Computed properties of VFeCu4 (Cmmm)

VFeCu4 was derived from NbFePd4 (Cmmm) by replacing Nb by V, then replacing Pd by Cu.

Method
We optimised the atoms and lattice with plane-wave PBEsol in our DFT code, keeping the symmetry. We then ran LDA (VASP) on the result.

Computing times, on virtual CPUs of a shared AMD EPYC server
Method | k-points | One run
PBEsol (our DFT code) | 8×8×3 | 96 s on 1 CPU
LDA (VASP) | 8×8×3 | not given
r2SCAN (our DFT code) | 8×8×3 | 75 s on 2 CPUs
MGGAC (VASP) | 8×8×3 | not given
PBEsol+DMFT (w2dynamics) | 10×10×10 | not given
One run is the wall time to compute the 12-atom cell from scratch, at fixed geometry with those k-points, plus any analysis of its bands, orbitals and charges, which differs between methods. DMFT's k-points and times are for primitive cells, which can have fewer atoms, and one run covers its bands and all the iterations of its loop.

The density of states is a broadened average over interpolated bands, and can be 20% or more from the value at the Fermi level itself. Bulk VFeCu4 was computed with one antiparallel order, which can lower its symmetry. At its relaxed geometry under PBEsol, the parallel order ends within 15 meV per magnetic atom, so the true order is left open.

Structure
data_VFeCu4
_symmetry_space_group_name_H-M 'Cmmm'
_symmetry_Int_Tables_number 65
_cell_length_a 3.452
_cell_length_b 11.519
_cell_length_c 3.433
_cell_angle_alpha 90
_cell_angle_beta 90
_cell_angle_gamma 90
loop_
_atom_site_label
_atom_site_fract_x
_atom_site_fract_y
_atom_site_fract_z
Fe1 0 0.5 0.5
V1 0 0 0
Cu1 0 0.3335 0
Cu2 0 0.1684 0.5

Properties
Property | Method and value
Density of states within 0.4 eV of E_F (states/eV per atom) | LDA gives 0.74

r2SCAN-L in the program VASP has no result, as it failed a test of convergence. The hybrid HSE06 in our DFT code has no result, as its electronic state failed the program's own checks. Dynamical mean-field theory (PBEsol+DMFT in w2dynamics; U = 6.6 eV and J = 0.82 eV on Fe d; U = 4.9 eV and J = 0.64 eV on V d) describes the paramagnet at 600 K. Such results depend on U and J. The paramagnet is a Fermi liquid. It has a mass enhancement of 1.4 and no large unscreened d moment.

Stability
At 0 K, PBEsol finds no imaginary vibration at the zone centre. In PBEsol it is unstable against its elements.